Relaxed structures: Cu4Al

Films of Cu4Al were cut with (0001), (10-10) or (10-11) faces. Each has the bulk's composition, and bare surfaces. Indices refer to the conventional cell of the ordered crystal (P-3m1). On the hexagonal axes of the simpler crystal in which Al and Cu aren't told apart, (0001) is of the type {0001}, (10-10) is of the type {10-10} and (10-11) is of the type {50-51}. The in-plane lattice was held at the bulk's, and all atoms relaxed.

Cu4Al (P-3m1), relaxed in r2SCAN:
{"group": "P-3m1", "cell": {"a": 2.623, "c": 20.395}, "sites": [["Al", "2d", "1/3", "2/3", 0.8493], ["Cu", "2d", "1/3", "2/3", 0.05], ["Cu", "2d", "1/3", "2/3", 0.2516], ["Cu", "2d", "1/3", "2/3", 0.4504], ["Cu", "2d", "1/3", "2/3", 0.6488]]}

Cu4Al (P-3m1), relaxed in PBEsol:
{"group": "P-3m1", "cell": {"a": 2.616, "c": 20.329}, "sites": [["Al", "2d", "1/3", "2/3", 0.8491], ["Cu", "2d", "1/3", "2/3", 0.0499], ["Cu", "2d", "1/3", "2/3", 0.252], ["Cu", "2d", "1/3", "2/3", 0.4505], ["Cu", "2d", "1/3", "2/3", 0.6486]]}

The (0001) surface of Cu4Al (P-3m1), 20.3 Å film, relaxed in r2SCAN:
10
Lattice="2.6233 0 0 -1.3117 2.2719 0 0 0 31.2849" pbc="T T F"
Cu 0 1.515 6.484
Al 1.312 0.757 8.525
Cu 0 1.515 10.594
Cu 1.312 0.757 12.616
Cu 0 1.515 14.633
Cu 1.312 0.757 16.652
Cu 0 1.515 18.669
Cu 1.312 0.757 20.691
Al 0 1.515 22.76
Cu 1.312 0.757 24.801

The (0001) surface of Cu4Al (P-3m1), 20.3 Å film, relaxed in PBEsol:
10
Lattice="2.616 0 0 -1.308 2.2655 0 0 0 31.2849" pbc="T T F"
Cu 0 1.51 6.506
Al 1.308 0.755 8.549
Cu 0 1.51 10.617
Cu 1.308 0.755 12.631
Cu 0 1.51 14.638
Cu 1.308 0.755 16.647
Cu 0 1.51 18.654
Cu 1.308 0.755 20.668
Al 0 1.51 22.736
Cu 1.308 0.755 24.779

The (10-10) surface of Cu4Al (P-3m1), 9.1 Å film, relaxed in r2SCAN:
40
Lattice="2.6233 0 0 0 20.3964 0 0 0 20.5547" pbc="T T F"
Al 1.312 3.093 6.451
Al 0 17.381 6.634
Cu 1.312 15.269 6.744
Cu 1.312 19.476 6.699
Cu 1.312 7.123 6.833
Cu 1.312 11.191 6.83
Cu 0 1.116 7.307
Cu 0 5.067 7.317
Cu 0 13.229 7.336
Cu 0 9.159 7.367
Cu 0 15.28 8.833
Cu 0 19.452 8.799
Al 0 3.073 8.927
Cu 0 7.107 8.905
Cu 0 11.201 8.902
Al 1.312 17.367 9.194
Cu 1.312 9.162 9.53
Cu 1.312 13.254 9.508
Cu 1.312 1.059 9.582
Cu 1.312 5.072 9.576
Cu 1.312 7.142 11.046
Cu 1.312 11.235 11.025
Cu 1.312 15.324 10.979
Cu 1.312 19.338 10.973
Al 1.312 3.029 11.361
Al 0 17.324 11.628
Cu 0 5.116 11.722
Cu 0 9.195 11.652
Cu 0 13.29 11.65
Cu 0 0.945 11.756
Cu 0 7.167 13.218
Cu 0 11.237 13.188
Cu 0 15.329 13.238
Cu 0 19.28 13.248
Cu 1.312 9.205 13.724
Cu 1.312 13.273 13.721
Cu 1.312 5.128 13.811
Cu 1.312 0.92 13.856
Al 0 3.016 13.921
Al 1.312 17.303 14.104

The (10-10) surface of Cu4Al (P-3m1), 9.1 Å film, relaxed in PBEsol:
40
Lattice="2.616 0 0 0 20.3295 0 0 0 20.5547" pbc="T T F"
Al 1.308 3.086 6.442
Al 0 17.328 6.566
Cu 1.308 19.417 6.701
Cu 1.308 7.1 6.843
Cu 1.308 11.156 6.839
Cu 1.308 15.225 6.756
Cu 0 1.116 7.317
Cu 0 5.052 7.328
Cu 0 13.189 7.347
Cu 0 9.13 7.376
Cu 0 15.225 8.843
Cu 0 19.394 8.802
Al 0 3.064 8.937
Cu 0 7.087 8.91
Cu 0 11.165 8.905
Al 1.308 17.311 9.163
Cu 1.308 9.134 9.532
Cu 1.308 13.207 9.512
Cu 1.308 1.058 9.588
Cu 1.308 5.058 9.576
Cu 1.308 7.122 11.043
Cu 1.308 11.196 11.023
Cu 1.308 15.271 10.979
Cu 1.308 19.271 10.967
Al 1.308 3.019 11.392
Cu 0 9.165 11.649
Cu 0 13.243 11.645
Al 0 17.265 11.617
Cu 0 5.104 11.712
Cu 0 0.935 11.753
Cu 0 7.14 13.208
Cu 0 11.199 13.179
Cu 0 15.278 13.227
Cu 0 19.213 13.238
Cu 1.308 9.173 13.716
Cu 1.308 13.229 13.712
Cu 1.308 5.104 13.798
Cu 1.308 0.913 13.853
Al 0 3.002 13.989
Al 1.308 17.243 14.113

The (10-11) surface of Cu4Al (P-3m1), 9.0 Å film, relaxed in r2SCAN:
40
Lattice="2.6233 0 0 -1.3117 20.5225 0 0 0 21.623" pbc="T T F"
Al 1.312 17.731 6.693
Cu 0 1.186 6.752
Cu 0 15.62 6.838
Cu 0 11.565 7.295
Al 0 3.488 7.484
Cu 1.312 13.642 7.608
Cu 0 7.499 7.664
Cu 1.312 9.58 7.998
Cu 1.312 5.478 8.304
Cu 1.312 19.824 8.273
Cu 1.312 1.438 8.826
Cu 1.312 15.821 8.924
Al 0 17.916 9.17
Cu 1.312 11.767 9.36
Cu 1.312 7.659 9.727
Cu 0 13.873 9.775
Al 1.312 3.596 10.019
Cu 0 9.78 10.149
Cu 0 5.673 10.549
Cu 0 20.094 10.553
Cu 0 1.689 11.07
Cu 0 16.11 11.074
Cu 0 12.003 11.474
Al 1.312 18.187 11.603
Cu 0 7.91 11.848
Cu 1.312 14.124 11.895
Cu 1.312 10.016 12.263
Al 0 3.867 12.453
Cu 1.312 5.962 12.699
Cu 1.312 20.345 12.797
Cu 1.312 1.959 13.35
Cu 1.312 16.305 13.319
Cu 1.312 12.203 13.625
Cu 1.312 8.141 14.015
Cu 0 14.284 13.959
Al 0 18.295 14.139
Cu 0 10.218 14.328
Cu 0 6.163 14.785
Cu 1.312 0.075 14.871
Al 1.312 4.052 14.93

The (10-11) surface of Cu4Al (P-3m1), 9.0 Å film, relaxed in PBEsol:
40
Lattice="2.616 0 0 -1.308 20.4553 0 0 0 21.623" pbc="T T F"
Al 1.308 17.707 6.658
Cu 0 1.174 6.76
Cu 0 15.596 6.852
Cu 0 11.537 7.303
Al 0 3.485 7.454
Cu 1.308 13.609 7.614
Cu 0 7.479 7.673
Cu 1.308 9.554 8.007
Cu 1.308 5.464 8.31
Cu 1.308 19.759 8.284
Cu 1.308 1.43 8.832
Cu 1.308 15.765 8.936
Al 0 17.853 9.165
Cu 1.308 11.731 9.363
Cu 1.308 7.639 9.733
Cu 0 13.824 9.777
Al 1.308 3.586 10.013
Cu 0 9.751 10.151
Cu 0 5.657 10.547
Cu 0 20.026 10.557
Cu 0 1.685 11.066
Cu 0 16.055 11.076
Cu 0 11.96 11.472
Al 1.308 18.126 11.61
Cu 0 7.887 11.846
Cu 1.308 14.073 11.89
Cu 1.308 9.981 12.26
Al 0 3.859 12.458
Cu 1.308 5.946 12.687
Cu 1.308 20.282 12.791
Cu 1.308 1.953 13.339
Cu 1.308 16.248 13.313
Cu 1.308 12.157 13.616
Cu 0 14.233 13.95
Cu 1.308 8.102 14.009
Al 0 18.227 14.169
Cu 0 10.175 14.319
Cu 0 6.116 14.771
Cu 1.308 0.082 14.863
Al 1.308 4.004 14.964
